Relaxed structures: DyTl

One point defect at a time was put into DyTl: Tl-on-Dy antisite; Tl vacancy. The perfect cell has 32 atoms. Its lattice was held, and the atoms relaxed.

DyTl (Pm-3m), spin-polarized, relaxed in r2SCAN:
{"group": "Pm-3m", "cell": {"a": 3.818}, "sites": [["Dy", "1a", 0, 0, 0], ["Tl", "1b", 0.5, 0.5, 0.5]]}

A neutral Tl vacancy in DyTl (Pm-3m), 32-atom cell, spin-polarized, relaxed in PBEsol:
{"group": "Fm-3m", "cell": {"a": 15.088}, "sites": [["Dy", "32f", 0.1234, 0.1234, 0.1234], ["Dy", "32f", 0.1248, 0.1248, 0.3752], ["Tl", "4b", 0, 0, 0.5], ["Tl", "8c", 0.25, 0.25, 0.25], ["Tl", "24d", 0, 0.25, 0.25], ["Tl", "24e", 0, 0, 0.2462]]}
